Relaxed structures: BaCo2Ge2

In BaCo2Ge2, every Ge atom was replaced by Si, Ga, Sn or Pb. Each began in the structure of BaCo2Ge2, and the atoms and the lattice relaxed within its symmetry.

BaCo2Ge2 (I4/mmm), relaxed in PBEsol (VASP):
{"group": "I4/mmm", "cell": {"a": 3.966, "c": 11.958}, "sites": [["Ba", "2a", 0, 0, 0], ["Co", "4d", 0, 0.5, 0.25], ["Ge", "4e", 0, 0, 0.3476]]}

BaCo2Si2 (I4/mmm), relaxed in PBEsol (VASP):
{"group": "I4/mmm", "cell": {"a": 3.88, "c": 11.921}, "sites": [["Ba", "2a", 0, 0, 0], ["Co", "4d", 0, 0.5, 0.25], ["Si", "4e", 0, 0, 0.3417]]}

BaCo2Sn2 (I4/mmm), held on the lattice of BaCo2Ge2, relaxed in PBEsol (VASP):
{"group": "I4/mmm", "cell": {"a": 3.965, "c": 11.958}, "sites": [["Ba", "2a", 0, 0, 0], ["Co", "4d", 0, 0.5, 0.25], ["Sn", "4e", 0, 0, 0.3644]]}
